Relaxed structures: InAl2BN4

In InAl2BN4, every N atom was replaced by P or As. Each began in the structure of InAl2BN4, and the atoms and the lattice relaxed within its symmetry.

InAl2BN4 (Cm), unstable to distortion according to a learned potential, relaxed in r2SCAN (VASP):
{"group": "Cm", "cell": {"a": 11.383, "b": 3.126, "c": 5.336, "beta": 117.58}, "sites": [["Al", "2a", 0.2458, 0.5, 0.4141], ["Al", "2a", 0.493, 0, 0.8159], ["B", "2a", 0.4939, 0.5, 0.349], ["In", "2a", 0.2547, 0, 0.9272], ["N", "2a", 0.0453, 0, 0.6815], ["N", "2a", 0.0534, 0.5, 0.2307], ["N", "2a", 0.3108, 0, 0.6143], ["N", "2a", 0.3432, 0.5, 0.2074]]}

InAl2BN4 (Cm), unstable to distortion according to a learned potential, relaxed in PBEsol (VASP):
{"group": "Cm", "cell": {"a": 11.386, "b": 3.11, "c": 5.326, "beta": 117.36}, "sites": [["Al", "2a", 0.2456, 0.5, 0.4135], ["Al", "2a", 0.4929, 0, 0.8161], ["B", "2a", 0.4953, 0.5, 0.3467], ["In", "2a", 0.2535, 0, 0.9274], ["N", "2a", 0.0453, 0, 0.6794], ["N", "2a", 0.0526, 0.5, 0.233], ["N", "2a", 0.3107, 0, 0.616], ["N", "2a", 0.3442, 0.5, 0.2079]]}

InAl2BP4 (Cm), relaxed in r2SCAN (VASP):
{"group": "Cm", "cell": {"a": 14.125, "b": 3.766, "c": 6.552, "beta": 117.39}, "sites": [["Al", "2a", 0.2436, 0.5, 0.407], ["Al", "2a", 0.4954, 0, 0.8251], ["B", "2a", 0.4988, 0.5, 0.3412], ["In", "2a", 0.2513, 0, 0.9217], ["P", "2a", 0.051, 0.5, 0.2409], ["P", "2a", 0.0514, 0, 0.6887], ["P", "2a", 0.3109, 0, 0.626], ["P", "2a", 0.3375, 0.5, 0.1895]]}

InAl2BP4 (Cm), relaxed in PBEsol (VASP):
{"group": "Cm", "cell": {"a": 14.104, "b": 3.744, "c": 6.533, "beta": 117.44}, "sites": [["Al", "2a", 0.2426, 0.5, 0.4051], ["Al", "2a", 0.4958, 0, 0.8261], ["B", "2a", 0.4994, 0.5, 0.3404], ["In", "2a", 0.2511, 0, 0.9221], ["P", "2a", 0.05, 0.5, 0.2419], ["P", "2a", 0.0516, 0, 0.6867], ["P", "2a", 0.311, 0, 0.6267], ["P", "2a", 0.3385, 0.5, 0.1911]]}

InAl2BAs4 (Cm), relaxed in PBEsol (VASP):
{"group": "Cm", "cell": {"a": 14.677, "b": 3.907, "c": 6.798, "beta": 117.44}, "sites": [["Al", "2a", 0.2427, 0.5, 0.406], ["Al", "2a", 0.4959, 0, 0.8263], ["As", "2a", 0.0504, 0.5, 0.2413], ["As", "2a", 0.0524, 0, 0.6905], ["As", "2a", 0.311, 0, 0.6264], ["As", "2a", 0.3366, 0.5, 0.1879], ["B", "2a", 0.4995, 0.5, 0.3402], ["In", "2a", 0.2515, 0, 0.9214]]}
